BeCd3S2Te2 (R3m)

The starting structure is that of BeZn3S4 (R3m), with Zn replaced by Cd and half of the S replaced by Te in one ordered arrangement.

Our DFT code relaxed the cell in PBEsol, with our DFT code's soft PAW datasets, plane waves to 420 eV, Gaussian smearing of 0.02 eV. A copy was also relaxed with the hybrid HSE06 (VASP) and the machine-learned potential MACE-MPA-0.

Computing times, on virtual CPUs of a shared AMD EPYC server
Method | k-points | One run
PBEsol (our DFT code) | 6×6×6 | 51 s on 1 CPU
r2SCAN (our DFT code) | 6×6×6 | 79 s on 1 CPU
HISS (our DFT code) | 4×4×4 | 2.9 min on 2 CPUs
HSE06 (VASP) | 4×4×4 | not given
MACE-MPA-0 | n/a | under 1 s on 1 CPU
One run is the wall time to compute the 8-atom cell from scratch, at fixed geometry with those k-points, plus any analysis of its bands, orbitals and charges, which differs between methods. Semilocal runs correct the energies, forces and stresses of HISS (our DFT code) and HSE06 (VASP) for a coarse k-mesh, and a single run's time leaves them out.

Spin-orbit coupling is left out of the properties listed below, though the crystal holds Te. The formation energy's elemental references include the S8 molecule. The HSE06 k-mesh is coarse, which can put its gap about 0.1 eV off.

The crystal is trigonal (R3m). Its primitive cell in POSCAR format:
BeCd3S2Te2
1.0
2.0935 3.6261 0
-2.0935 3.6261 0
0 -2.4174 13.7956
Be S Cd Te
1 2 3 2
Direct
0.7455 0.7455 0.2364
0.1845 0.1845 0.5536
0.6956 0.6956 0.0868
0.0093 0.0093 0.0279
0.2446 0.2446 0.7339
0.4979 0.4979 0.4938
0.9421 0.9421 0.8264
0.4304 0.4304 0.2912

Be has 1 S at 2.06 and 3 Te at 2.53 Å.

Band gap (eV): PBEsol gives 0.09, HSE06 gives 1.00
Formation energy (eV/atom): PBEsol gives −0.488, HSE06 gives −0.622, MACE-MPA-0 gives −0.517
Volume per atom (Å³): PBEsol gives 26.18, HSE06 gives 26.97, MACE-MPA-0 gives 27.76
Bulk modulus (GPa): PBEsol gives 53, MACE-MPA-0 gives 47

The PBEsol gap is so narrow that the bands may be crossed or inverted. The hybrid HISS in our DFT code disagrees on the band gap, giving 1.34 eV.

At 0 K, PBEsol finds no imaginary vibration at the zone centre, though r2SCAN in our DFT code finds a vibration that is very soft or unstable.